Relaxed structures: Ta2MoCo8Ni

In Ta2MoCo8Ni, every Co atom was replaced by Al, Ru or Ir. Each began in the structure of Ta2MoCo8Ni, and the atoms and the lattice relaxed within its symmetry.

Ta2MoAl8Ni (P3m1), relaxed in PBEsol (VASP):
{"group": "P3m1", "cell": {"a": 5.11, "c": 7.88}, "sites": [["Al", "1a", 0, 0, 0.4997], ["Al", "1c", "2/3", "1/3", 0.5645], ["Al", "3d", 0.1706, 0.3412, 0.7633], ["Al", "3d", 0.3381, 0.1691, 0.2369], ["Mo", "1b", "1/3", "2/3", 0.4295], ["Ni", "1a", 0, 0, 0.0014], ["Ta", "1b", "1/3", "2/3", 0.07], ["Ta", "1c", "2/3", "1/3", 0.9343]]}

Ta2MoRu8Ni (P3m1), unstable to distortion according to a learned potential, relaxed in PBEsol (VASP):
{"group": "P3m1", "cell": {"a": 4.988, "c": 7.993}, "sites": [["Mo", "1b", "1/3", "2/3", 0.4474], ["Ni", "1a", 0, 0, 0.0018], ["Ru", "1a", 0, 0, 0.499], ["Ru", "1c", "2/3", "1/3", 0.5578], ["Ru", "3d", 0.1701, 0.3402, 0.7528], ["Ru", "3d", 0.3419, 0.171, 0.2471], ["Ta", "1b", "1/3", "2/3", 0.0743], ["Ta", "1c", "2/3", "1/3", 0.9202]]}

Ta2MoIr8Ni (P3m1), unstable to distortion according to a learned potential, relaxed in PBEsol (VASP):
{"group": "P3m1", "cell": {"a": 5.117, "c": 7.948}, "sites": [["Ir", "1a", 0, 0, 0.4998], ["Ir", "1c", "2/3", "1/3", 0.5377], ["Ir", "3d", 0.1697, 0.3394, 0.7596], ["Ir", "3d", 0.341, 0.1705, 0.2407], ["Mo", "1b", "1/3", "2/3", 0.465], ["Ni", "1a", 0, 0, 0.002], ["Ta", "1b", "1/3", "2/3", 0.0937], ["Ta", "1c", "2/3", "1/3", 0.901]]}

Ta2MoRu8Ni (P3m1), held on the lattice of Ta2MoCo8Ni, relaxed in r2SCAN (VASP):
{"group": "P3m1", "cell": {"a": 4.675, "c": 7.792}, "sites": [["Mo", "1b", "1/3", "2/3", 0.4453], ["Ni", "1a", 0, 0, 0.0016], ["Ru", "1a", 0, 0, 0.4996], ["Ru", "1c", "2/3", "1/3", 0.5575], ["Ru", "3d", 0.1693, 0.3386, 0.7539], ["Ru", "3d", 0.3402, 0.1701, 0.2461], ["Ta", "1b", "1/3", "2/3", 0.0702], ["Ta", "1c", "2/3", "1/3", 0.9259]]}

Ta2MoRu8Ni (P3m1), held on the lattice of Ta2MoCo8Ni, relaxed in PBEsol (VASP):
{"group": "P3m1", "cell": {"a": 4.626, "c": 7.523}, "sites": [["Mo", "1b", "1/3", "2/3", 0.443], ["Ni", "1a", 0, 0, 0.0013], ["Ru", "1a", 0, 0, 0.4996], ["Ru", "1c", "2/3", "1/3", 0.5597], ["Ru", "3d", 0.1698, 0.3397, 0.7539], ["Ru", "3d", 0.3409, 0.1704, 0.2461], ["Ta", "1b", "1/3", "2/3", 0.0693], ["Ta", "1c", "2/3", "1/3", 0.9272]]}
